Relaxed structures: W4MoN5

A uniaxial stress strained W4MoN5 along [010]. Positive strain is tensile. Indices refer to the conventional cell of the ordered crystal (Amm2). On the hexagonal axes of the simpler crystal in which Mo and W aren't told apart, [010] is of the type <11-20>. The atoms and the rest of the lattice relaxed, so that the only stress is the imposed one.

W4MoN5 (Amm2), -1% uniaxial strain along [010], relaxed in PBE (VASP):
{"group": "Amm2", "cell": {"a": 2.91, "b": 2.842, "c": 24.882}, "sites": [["Mo", "2b", 0.5, 0, 0.199], ["N", "2a", 0, 0, 0.0667], ["N", "2a", 0, 0, 0.2675], ["N", "2a", 0, 0, 0.4666], ["N", "2a", 0, 0, 0.6653], ["N", "2a", 0, 0, 0.8669], ["W", "2b", 0.5, 0, 0.0003], ["W", "2b", 0.5, 0, 0.3999], ["W", "2b", 0.5, 0, 0.6007], ["W", "2b", 0.5, 0, 0.8002]]}

W4MoN5 (Amm2), +1% uniaxial strain along [010], relaxed in PBE (VASP):
{"group": "Amm2", "cell": {"a": 2.892, "b": 2.9, "c": 24.802}, "sites": [["Mo", "2b", 0.5, 0, 0.8011], ["N", "2a", 0, 0, 0.133], ["N", "2a", 0, 0, 0.3345], ["N", "2a", 0, 0, 0.5333], ["N", "2a", 0, 0, 0.7324], ["N", "2a", 0, 0, 0.9331], ["W", "2b", 0.5, 0, 0.1998], ["W", "2b", 0.5, 0, 0.3994], ["W", "2b", 0.5, 0, 0.6002], ["W", "2b", 0.5, 0, 0.9997]]}

W4MoN5 (Amm2), +2% uniaxial strain along [010], relaxed in PBE (VASP):
{"group": "Amm2", "cell": {"a": 2.884, "b": 2.929, "c": 24.759}, "sites": [["Mo", "2b", 0.5, 0, 0.8012], ["N", "2a", 0, 0, 0.133], ["N", "2a", 0, 0, 0.3345], ["N", "2a", 0, 0, 0.5333], ["N", "2a", 0, 0, 0.7323], ["N", "2a", 0, 0, 0.9331], ["W", "2b", 0.5, 0, 0.1999], ["W", "2b", 0.5, 0, 0.3995], ["W", "2b", 0.5, 0, 0.6003], ["W", "2b", 0.5, 0, 0.9997]]}

W4MoN5 (Amm2), +2% uniaxial strain along [010], other dimensions held, relaxed in PBE (VASP):
{"group": "Amm2", "cell": {"a": 2.901, "b": 2.929, "c": 24.842}, "sites": [["Mo", "2b", 0.5, 0, 0.8012], ["N", "2a", 0, 0, 0.133], ["N", "2a", 0, 0, 0.3346], ["N", "2a", 0, 0, 0.5333], ["N", "2a", 0, 0, 0.7323], ["N", "2a", 0, 0, 0.9332], ["W", "2b", 0.5, 0, 0.1998], ["W", "2b", 0.5, 0, 0.3994], ["W", "2b", 0.5, 0, 0.6002], ["W", "2b", 0.5, 0, 0.9997]]}
